Relaxed structures: BaCaHf2O6

In BaCaHf2O6, every Hf atom was replaced by Ti, Zr or Sn. Each began in the structure of BaCaHf2O6, and the atoms and the lattice relaxed within its symmetry.

BaCaTi2O6 (P4/mmm), held on the lattice of BaCaHf2O6, relaxed in PBE (VASP):
{"group": "P4/mmm", "cell": {"a": 4.151, "c": 8.3}, "sites": [["Ba", "1d", 0.5, 0.5, 0.5], ["Ca", "1c", 0.5, 0.5, 0], ["O", "1a", 0, 0, 0], ["O", "1b", 0, 0, 0.5], ["O", "4i", 0, 0.5, 0.234], ["Ti", "2g", 0, 0, 0.2376]]}
